Relaxed structures: InSbSeTe2

The amount of Bi in InSbSeTe2 was varied, by putting it in place of one Se atom in cells of 35 and 20 atoms. In each cell the atoms and the lattice relaxed.

InSbSeTe2 (R3m), relaxed in PBE+D3(BJ) (VASP):
{"group": "R3m", "cell": {"a": 4.18, "c": 28.723}, "sites": [["In", "3a", 0, 0, 0.4044], ["Sb", "3a", 0, 0, 0.6003], ["Se", "3a", 0, 0, 0.7836], ["Te", "3a", 0, 0, 0.0047], ["Te", "3a", 0, 0, 0.2069]]}

Bi substituting for Se in InSbSeTe2 (R3m), 14.3% Bi, relaxed in PBE+D3(BJ) (VASP):
{"group": "R3", "cell": {"a": 11.114, "c": 28.663}, "sites": [["Bi", "3a", 0, 0, 0.7816], ["In", "3a", 0, 0, 0.1682], ["In", "9b", 0.0524, 0.2544, 0.8323], ["In", "9b", 0.1389, 0.7069, 0.1666], ["Sb", "3a", 0, 0, 0.9705], ["Sb", "9b", 0.053, 0.2387, 0.6382], ["Sb", "9b", 0.1449, 0.7191, 0.9712], ["Se", "9b", 0.0392, 0.2293, 0.4537], ["Se", "9b", 0.1427, 0.7047, 0.7872], ["Te", "3a", 0, 0, 0.3637], ["Te", "3a", 0, 0, 0.5677], ["Te", "9b", 0.0453, 0.237, 0.0314], ["Te", "9b", 0.0474, 0.2395, 0.2345], ["Te", "9b", 0.1429, 0.7155, 0.5682], ["Te", "9b", 0.1431, 0.7158, 0.3661]]}

Bi substituting for Se in InSbSeTe2 (R3m), 25% Bi, relaxed in PBE+D3(BJ) (VASP):
{"group": "R3m", "cell": {"a": 8.549, "c": 27.787}, "sites": [["Bi", "3a", 0, 0, 0.7907], ["In", "3a", 0, 0, 0.4076], ["In", "9b", 0.1752, 0.3504, 0.738], ["Sb", "3a", 0, 0, 0.6035], ["Sb", "9b", 0.1698, 0.3395, 0.9312], ["Se", "9b", 0.1681, 0.3362, 0.1193], ["Te", "3a", 0, 0, 0.0039], ["Te", "3a", 0, 0, 0.2024], ["Te", "9b", 0.0006, 0.5003, 0.0033], ["Te", "9b", 0.1669, 0.3338, 0.5388]]}
